Crystal record: Y3Al3In2N8 (P2/m)

Y3Al3In2N8 was modelled from Y3Sc3In2N8 (P2/m; itself made from ScN by substitution) by replacing Sc by Al.

How was it computed?
Structure relaxed by PBEsol in the program VASP. Also run on that structure: the hybrid HSE06 (VASP). Relaxed separately: the machine-learned potential MACE-MPA-0.

Computing times, on virtual CPUs of a shared Intel Xeon server
Method | k-points | One run
PBEsol (VASP) | 4×7×2 | 2.8 min on 2 CPUs
r2SCAN (VASP) | 4×7×2 | 2.3 min on 4 CPUs
mBEEF (VASP) | 4×7×2 | 3.2 min on 4 CPUs
HSE06 (VASP) | 3×4×1 | 6.7 min on 8 CPUs
DSH (VASP) | 3×4×1 | 10 min on 8 CPUs
MACE-MPA-0 | n/a | 1 s on 1 CPU
One run is the wall time to compute the 16-atom cell from scratch, at fixed geometry with those k-points, plus any analysis of its bands, orbitals and charges, which differs between methods. One run of DSH (VASP) leaves out the run for its permittivity.

A machine-learned potential finds that this structure, once disturbed, distorts and gains at least 29 meV per atom.

Where are the atoms?
The crystal is monoclinic (P2/m). Its primitive cell in POSCAR format:
Y3Al3In2N8
1.0
5.5977 0 0.0902
0 3.2297 0
-1.6967 0 10.6397
N Al Y In
8 3 3 2
Direct
0.3675 0 0.6374
0.1109 0.5 0.3699
0.8487 0 0.1435
0.6908 0.5 0.9031
0.8891 0.5 0.6301
0.6325 0 0.3626
0.3092 0.5 0.0969
0.1513 0 0.8565
0 0.5 0
0.2069 0.5 0.7411
0.7931 0.5 0.2589
0.7474 0 0.7634
0.5 0.5 0.5
0.2526 0 0.2366
0 0 0.5
0.5 0 0

What does the calculation predict?
Property | Method and value
Band gap (eV) | PBEsol gives 1.87, HSE06 gives 3.02
Formation energy (eV/atom) | PBEsol gives −0.982, MACE-MPA-0 gives −0.874
Volume per atom (Å³) | PBEsol gives 12.05, MACE-MPA-0 gives 12.42
Bulk modulus (GPa) | PBEsol gives 169
Shear modulus (GPa) | PBEsol gives 70
Debye temperature from elasticity (K) | PBEsol gives 500

In PBEsol the gap is indirect; the valence edge is mainly N p; the conduction edge is mainly Y d.

What is known of its stability?
At 0 K, r2SCAN in the program VASP finds it unstable against strain.